Relaxed structures: CaMgCo2Al8

Biaxial strain was applied to CaMgCo2Al8 in the (001) plane. Positive strain is tensile. Indices refer to the conventional cell of the ordered crystal (Cmmm). On the hexagonal axes of the simpler crystal in which Mg and Al aren't told apart, (001) is of the type {0001}. The atoms and the rest of the lattice relaxed, so that the only stress is the imposed one.

CaMgCo2Al8 (Cmmm), -1% biaxial strain in the (001) plane, relaxed in PBE (VASP):
{"group": "Cmmm", "cell": {"a": 7.864, "b": 14.061, "c": 3.829}, "sites": [["Al", "4e", 0.25, 0.25, 0], ["Al", "4j", 0, 0.2111, 0.5], ["Al", "8q", 0.1828, 0.3896, 0.5], ["Ca", "2a", 0, 0, 0], ["Co", "4i", 0, 0.3286, 0], ["Mg", "2b", 0, 0.5, 0]]}

CaMgCo2Al8 (Cmmm), +1% biaxial strain in the (001) plane, relaxed in PBE (VASP):
{"group": "Cmmm", "cell": {"a": 8.023, "b": 14.345, "c": 3.755}, "sites": [["Al", "4e", 0.25, 0.25, 0], ["Al", "4j", 0, 0.2107, 0.5], ["Al", "8q", 0.1831, 0.3889, 0.5], ["Ca", "2a", 0, 0, 0], ["Co", "4i", 0, 0.328, 0], ["Mg", "2b", 0, 0.5, 0]]}

CaMgCo2Al8 (Cmmm), +2% biaxial strain in the (001) plane, relaxed in PBE (VASP):
{"group": "Cmmm", "cell": {"a": 8.102, "b": 14.487, "c": 3.713}, "sites": [["Al", "4e", 0.25, 0.25, 0], ["Al", "4j", 0, 0.2104, 0.5], ["Al", "8q", 0.1834, 0.3888, 0.5], ["Ca", "2a", 0, 0, 0], ["Co", "4i", 0, 0.3278, 0], ["Mg", "2b", 0, 0.5, 0]]}

CaMgCo2Al8 (Cmmm), +2% biaxial strain in the (001) plane, other dimensions held, relaxed in PBE (VASP):
{"group": "Cmmm", "cell": {"a": 8.102, "b": 14.487, "c": 3.794}, "sites": [["Al", "4e", 0.25, 0.25, 0], ["Al", "4j", 0, 0.2114, 0.5], ["Al", "8q", 0.1808, 0.3875, 0.5], ["Ca", "2a", 0, 0, 0], ["Co", "4i", 0, 0.3275, 0], ["Mg", "2b", 0, 0.5, 0]]}
